Relaxed structures: RuWO5

Biaxial strain was applied to RuWO5 in the (100) plane. Positive strain is tensile. Indices refer to the conventional cell of the ordered crystal (Amm2). The atoms and the rest of the lattice relaxed, so that the only stress is the imposed one.

RuWO5 (Amm2), -0.75% biaxial strain in the (100) plane, relaxed in r2SCAN (VASP):
{"group": "Amm2", "cell": {"a": 3.74, "b": 3.89, "c": 12.261}, "sites": [["O", "2a", 0, 0, 0.3235], ["O", "2a", 0, 0, 0.6838], ["O", "2a", 0, 0, 0.9952], ["O", "2b", 0.5, 0, 0.1527], ["O", "2b", 0.5, 0, 0.8431], ["Ru", "2a", 0, 0, 0.1519], ["W", "2a", 0, 0, 0.8498]]}

RuWO5 (Amm2), +0.75% biaxial strain in the (100) plane, relaxed in r2SCAN (VASP):
{"group": "Amm2", "cell": {"a": 3.733, "b": 3.949, "c": 12.446}, "sites": [["O", "2a", 0, 0, 0.1856], ["O", "2a", 0, 0, 0.4941], ["O", "2a", 0, 0, 0.8222], ["O", "2b", 0.5, 0, 0.3433], ["O", "2b", 0.5, 0, 0.6526], ["Ru", "2a", 0, 0, 0.6522], ["W", "2a", 0, 0, 0.3499]]}

RuWO5 (Amm2), +1.5% biaxial strain in the (100) plane, relaxed in r2SCAN (VASP):
{"group": "Amm2", "cell": {"a": 3.73, "b": 3.978, "c": 12.539}, "sites": [["O", "2a", 0, 0, 0.1866], ["O", "2a", 0, 0, 0.4935], ["O", "2a", 0, 0, 0.8215], ["O", "2b", 0.5, 0, 0.3433], ["O", "2b", 0.5, 0, 0.6526], ["Ru", "2a", 0, 0, 0.6525], ["W", "2a", 0, 0, 0.35]]}

RuWO5 (Amm2), +1.5% biaxial strain in the (100) plane, other dimensions held, relaxed in r2SCAN (VASP):
{"group": "Amm2", "cell": {"a": 3.738, "b": 3.978, "c": 12.539}, "sites": [["O", "2a", 0, 0, 0.1866], ["O", "2a", 0, 0, 0.4935], ["O", "2a", 0, 0, 0.8215], ["O", "2b", 0.5, 0, 0.3434], ["O", "2b", 0.5, 0, 0.6526], ["Ru", "2a", 0, 0, 0.6525], ["W", "2a", 0, 0, 0.35]]}
